Relaxed structures: WMoSeTe3

One point defect at a time was put into WMoSeTe3: W-on-Mo antisite; Se-on-Te antisite (site 2 of 3). The perfect cell has 24 atoms. Its lattice was held, and the atoms relaxed.

WMoSeTe3 (P3m1), relaxed in rev-vdW-DF2 (Quantum ESPRESSO):
{"group": "P3m1", "cell": {"a": 3.487, "c": 13.828}, "sites": [["Mo", "1a", 0, 0, 0.7607], ["Se", "1b", "1/3", "2/3", 0.8761], ["Te", "1a", 0, 0, 0.1118], ["Te", "1a", 0, 0, 0.3792], ["Te", "1b", "1/3", "2/3", 0.6265], ["W", "1b", "1/3", "2/3", 0.2456]]}

A neutral W-on-Mo antisite in WMoSeTe3 (P3m1), 24-atom cell, relaxed in rev-vdW-DF2 (Quantum ESPRESSO):
{"group": "P3m1", "cell": {"a": 6.975, "c": 13.828}, "sites": [["Mo", "3d", 0.5006, 0.0011, 0.2398], ["Se", "1c", "2/3", "1/3", 0.124], ["Se", "3d", 0.1665, 0.3331, 0.124], ["Te", "1a", 0, 0, 0.6205], ["Te", "1a", 0, 0, 0.888], ["Te", "1c", "2/3", "1/3", 0.3742], ["Te", "3d", 0, 0.5, 0.6205], ["Te", "3d", 0.1668, 0.3336, 0.3737], ["Te", "3d", 0.5, 0, 0.888], ["W", "1a", 0, 0, 0.2388], ["W", "1c", "2/3", "1/3", 0.7541], ["W", "3d", 0.1667, 0.3333, 0.7541]]}

A neutral Se-on-Te antisite (site 2 of 3) in WMoSeTe3 (P3m1), 24-atom cell, relaxed in rev-vdW-DF2 (Quantum ESPRESSO):
{"group": "P3m1", "cell": {"a": 6.975, "c": 13.828}, "sites": [["Mo", "1b", "1/3", "2/3", 0.2412], ["Mo", "3d", 0.327, 0.1635, 0.2417], ["Se", "1a", 0, 0, 0.1228], ["Se", "1a", 0, 0, 0.3593], ["Se", "3d", 0.5006, 0.0011, 0.1267], ["Te", "1b", "1/3", "2/3", 0.6204], ["Te", "1b", "1/3", "2/3", 0.8874], ["Te", "3d", 0.3324, 0.1662, 0.6199], ["Te", "3d", 0.3337, 0.1668, 0.8877], ["Te", "3d", 0.5001, 0.0002, 0.3753], ["W", "1a", 0, 0, 0.7541], ["W", "3d", 0.5003, 0.0006, 0.7536]]}
